LaY3Ag4Te8 (P1)

This crystal was built from YAgSe2 (P212121) by replacing Se by Te, then replacing 25% of the Y by La in an ordered pattern.

How was it computed?
Structure relaxed by HSE06 in a DFT program. Relaxed separately: r2SCAN and the machine-learned potential MACE-MPA-0+D3(BJ).

Computing times, on virtual CPUs of a shared AMD EPYC server
Method | k-points | One run
HSE06 | 4×2×1 | 2.1 min on 2 CPUs
r2SCAN | 6×4×2 | 2.6 min on 2 CPUs
HISS | 4×2×1 | 2.8 min on 2 CPUs
MACE-MPA-0+D3(BJ) | n/a | under 1 s on 1 CPU
One run is the wall time to compute the 16-atom cell from scratch, at fixed geometry with those k-points, plus any analysis of its bands, orbitals and charges, which differs between methods. Semilocal runs correct the energies, forces and stresses of HSE06 and HISS for a coarse k-mesh, and a single run's time leaves them out.

Spin-orbit coupling is left out of the properties listed below, though the crystal holds Te. The HSE06 k-mesh is coarse, which can put its gap about 0.05 eV off.

Where are the atoms?
The crystal is triclinic (P1). Its primitive cell in POSCAR format:
LaY3Ag4Te8
1.0
4.6422 0.0062 -0.0036
0.0093 7.1958 -0.0027
-0.011 -0.0056 14.7586
Te La Y Ag
8 1 3 4
Direct
0.2183 0.5914 0.7262
0.2766 0.4022 0.2191
0.721 0.9221 0.2696
0.782 0.0894 0.777
0.2197 0.0084 0.5316
0.2753 0.9947 0.0225
0.73 0.4869 0.4817
0.7781 0.5055 0.972
0.2178 0.7028 0.3755
0.2845 0.2964 0.8751
0.7147 0.7965 0.6272
0.7812 0.2045 0.1175
0.0161 0.2065 0.3684
0.4893 0.795 0.8664
0.5013 0.2922 0.6379
0.9941 0.7053 0.1323

What is known of its stability?
At 0 K, HSE06 finds no imaginary vibration at the zone centre. Its HSE06 energy of mixing from YAgTe2 and LaAgTe2 in the P212121 structure is +3 meV/atom.

What does the calculation predict?
Property | HSE06 | r2SCAN | MACE-MPA-0+D3(BJ)
Band gap (eV) | 1.34 | 1.02 | n/a
Formation energy (eV/atom) | −1.146 | −1.113 | −0.922
Volume per atom (Å³) | 30.81 | 30.83 | 29.13
Bulk modulus (GPa) | n/a | n/a | 44

In HSE06 the gap is direct. PBEsol in a DFT program disagrees on the band gap, giving 0.56 eV.